Relaxed structures: WMoS2Te2

In WMoS2Te2, every W atom was replaced by Re or Pt. Each began in the structure of WMoS2Te2, and the atoms and the lattice relaxed within its symmetry.

WMoS2Te2 (P3m1), relaxed in r2SCAN+rVV10 (VASP):
{"group": "P3m1", "cell": {"a": 3.349, "c": 13.207}, "sites": [["Mo", "1a", 0, 0, 0.2613], ["S", "1a", 0, 0, 0.8718], ["S", "1c", "2/3", "1/3", 0.3723], ["Te", "1a", 0, 0, 0.6167], ["Te", "1c", "2/3", "1/3", 0.1174], ["W", "1c", "2/3", "1/3", 0.7605]]}

ReMoS2Te2 (P3m1), relaxed in r2SCAN+rVV10 (VASP):
{"group": "P3m1", "cell": {"a": 3.331, "c": 13.205}, "sites": [["Mo", "1a", 0, 0, 0.2619], ["Re", "1c", "2/3", "1/3", 0.7641], ["S", "1a", 0, 0, 0.8691], ["S", "1c", "2/3", "1/3", 0.3734], ["Te", "1a", 0, 0, 0.6143], ["Te", "1c", "2/3", "1/3", 0.1172]]}

PtMoS2Te2 (P3m1), unstable to distortion according to a learned potential, relaxed in PBE+D3(BJ) (VASP):
{"group": "P3m1", "cell": {"a": 3.392, "c": 12.289}, "sites": [["Mo", "1a", 0, 0, 0.2571], ["Pt", "1c", "2/3", "1/3", 0.7717], ["S", "1a", 0, 0, 0.8829], ["S", "1c", "2/3", "1/3", 0.3744], ["Te", "1a", 0, 0, 0.6112], ["Te", "1c", "2/3", "1/3", 0.1027]]}

PtMoS2Te2 (P3m1), unstable to distortion according to a learned potential, relaxed in r2SCAN+rVV10 (VASP):
{"group": "P3m1", "cell": {"a": 3.437, "c": 12.666}, "sites": [["Mo", "1a", 0, 0, 0.2569], ["Pt", "1c", "2/3", "1/3", 0.7694], ["S", "1a", 0, 0, 0.8757], ["S", "1c", "2/3", "1/3", 0.3702], ["Te", "1a", 0, 0, 0.6186], ["Te", "1c", "2/3", "1/3", 0.1092]]}
